Relaxed structures: TaS2

In TaS2, one Ta atom in 8 was replaced by Mo, La or Pb. All runs used one cell of 24 atoms, in which the atoms and the lattice relaxed.

Mo substituting for Ta in TaS2 (P63/mmc), 1 in 8, relaxed in r2SCAN+D3(BJ):
{"group": "P-6m2", "cell": {"a": 6.615, "c": 12.092}, "sites": [["Mo", "1a", 0, 0, 0], ["S", "2h", "1/3", "2/3", 0.3678], ["S", "2i", "2/3", "1/3", 0.1294], ["S", "6n", 0.1656, 0.3311, 0.1267], ["S", "6n", 0.3356, 0.1678, 0.3727], ["Ta", "1b", 0, 0, 0.5], ["Ta", "3j", 0.5017, 0.0033, 0], ["Ta", "3k", 0.0103, 0.5052, 0.5]]}

Mo substituting for Ta in TaS2 (P63/mmc), 1 in 8, relaxed in rVV10:
{"group": "P-6m2", "cell": {"a": 6.696, "c": 12.126}, "sites": [["Mo", "1a", 0, 0, 0], ["S", "2h", "1/3", "2/3", 0.3694], ["S", "2i", "2/3", "1/3", 0.1302], ["S", "6n", 0.1654, 0.3308, 0.1286], ["S", "6n", 0.3332, 0.1666, 0.3696], ["Ta", "1b", 0, 0, 0.5], ["Ta", "3j", 0.5006, 0.0011, 0], ["Ta", "3k", 0.0002, 0.5001, 0.5]]}

La substituting for Ta in TaS2 (P63/mmc), 1 in 8, relaxed in r2SCAN+D3(BJ):
{"group": "P-6m2", "cell": {"a": 6.832, "c": 12.13}, "sites": [["La", "1a", 0, 0, 0], ["S", "2h", "1/3", "2/3", 0.3785], ["S", "2i", "2/3", "1/3", 0.1212], ["S", "6n", 0.183, 0.3659, 0.135], ["S", "6n", 0.33, 0.165, 0.3732], ["Ta", "1b", 0, 0, 0.5], ["Ta", "3j", 0.0251, 0.5126, 0], ["Ta", "3k", 0.5063, 0.0126, 0.5]]}

La substituting for Ta in TaS2 (P63/mmc), 1 in 8, relaxed in rVV10:
{"group": "P-6m2", "cell": {"a": 6.921, "c": 12.126}, "sites": [["La", "1a", 0, 0, 0], ["S", "2h", "1/3", "2/3", 0.3767], ["S", "2i", "2/3", "1/3", 0.123], ["S", "6n", 0.1828, 0.3657, 0.1368], ["S", "6n", 0.3305, 0.1653, 0.3713], ["Ta", "1b", 0, 0, 0.5], ["Ta", "3j", 0.0241, 0.512, 0], ["Ta", "3k", 0.5058, 0.0116, 0.5]]}

Pb substituting for Ta in TaS2 (P63/mmc), 1 in 8, relaxed in r2SCAN+D3(BJ):
{"group": "P-6m2", "cell": {"a": 6.778, "c": 12.137}, "sites": [["Pb", "1a", 0, 0, 0], ["S", "2h", "1/3", "2/3", 0.3779], ["S", "2i", "2/3", "1/3", 0.1227], ["S", "6n", 0.1811, 0.3622, 0.1341], ["S", "6n", 0.3299, 0.165, 0.3726], ["Ta", "1b", 0, 0, 0.5], ["Ta", "3j", 0.0175, 0.5088, 0], ["Ta", "3k", 0.5061, 0.0122, 0.5]]}

Pb substituting for Ta in TaS2 (P63/mmc), 1 in 8, relaxed in rVV10:
{"group": "P-6m2", "cell": {"a": 6.883, "c": 12.129}, "sites": [["Pb", "1a", 0, 0, 0], ["S", "2h", "1/3", "2/3", 0.376], ["S", "2i", "2/3", "1/3", 0.1245], ["S", "6n", 0.1827, 0.3654, 0.136], ["S", "6n", 0.3304, 0.1652, 0.3709], ["Ta", "1b", 0, 0, 0.5], ["Ta", "3j", 0.016, 0.508, 0], ["Ta", "3k", 0.5054, 0.0109, 0.5]]}
